Relaxed structures: La3Au3AsP2H3

In La3Au3AsP2H3, every P atom was replaced by Sb or Bi. Each began in the structure of La3Au3AsP2H3, and the atoms and the lattice relaxed within its symmetry.

La3Au3AsP2H3 (R3), relaxed in SCAN (VASP):
{"group": "R3", "cell": {"a": 7.355, "c": 13.64}, "sites": [["As", "3a", 0, 0, 0.1401], ["Au", "9b", 0.0143, 0.6799, 0.5108], ["H", "9b", 0.0051, 0.668, 0.6404], ["La", "9b", 0.0028, 0.3395, 0.0033], ["P", "3a", 0, 0, 0.4698], ["P", "3a", 0, 0, 0.7998]]}

La3Au3Sb2AsH3 (R3), relaxed in r2SCAN (VASP):
{"group": "R3", "cell": {"a": 7.782, "c": 13.919}, "sites": [["As", "3a", 0, 0, 0.4579], ["Au", "9b", 0.0032, 0.689, 0.5188], ["H", "9b", 0.0037, 0.6757, 0.645], ["La", "9b", 0.0128, 0.3407, 0.9937], ["Sb", "3a", 0, 0, 0.1403], ["Sb", "3a", 0, 0, 0.8024]]}

La3Au3Sb2AsH3 (R3), relaxed in PBEsol (VASP):
{"group": "R3", "cell": {"a": 7.732, "c": 13.507}, "sites": [["As", "3a", 0, 0, 0.4586], ["Au", "9b", 0.0026, 0.6872, 0.5169], ["H", "9b", 0.0038, 0.6751, 0.6479], ["La", "9b", 0.0122, 0.34, 0.9927], ["Sb", "3a", 0, 0, 0.14], ["Sb", "3a", 0, 0, 0.8022]]}

La3Au3Sb2AsH3 (R3), relaxed in SCAN (VASP):
{"group": "R3", "cell": {"a": 7.7, "c": 13.868}, "sites": [["As", "3a", 0, 0, 0.4621], ["Au", "9b", 0.0023, 0.6864, 0.5177], ["H", "9b", 0.005, 0.6773, 0.6432], ["La", "9b", 0.0119, 0.3409, 0.9947], ["Sb", "3a", 0, 0, 0.1408], ["Sb", "3a", 0, 0, 0.8034]]}

La3Au3Bi2AsH3 (R3), relaxed in PBEsol (VASP):
{"group": "R3", "cell": {"a": 7.854, "c": 13.582}, "sites": [["As", "3a", 0, 0, 0.1217], ["Au", "9b", 0.0059, 0.7007, 0.1881], ["Bi", "3a", 0, 0, 0.464], ["Bi", "3a", 0, 0, 0.8047], ["H", "9b", 0.0034, 0.6622, 0.9826], ["La", "9b", 0.0198, 0.3444, 0.6569]]}

La3Au3Bi2AsH3 (R3), relaxed in SCAN (VASP):
{"group": "R3", "cell": {"a": 7.839, "c": 13.884}, "sites": [["As", "3a", 0, 0, 0.1256], ["Au", "9b", 0.0059, 0.7022, 0.1887], ["Bi", "3a", 0, 0, 0.4658], ["Bi", "3a", 0, 0, 0.8057], ["H", "9b", 0.0024, 0.6611, 0.9785], ["La", "9b", 0.0188, 0.3449, 0.6582]]}
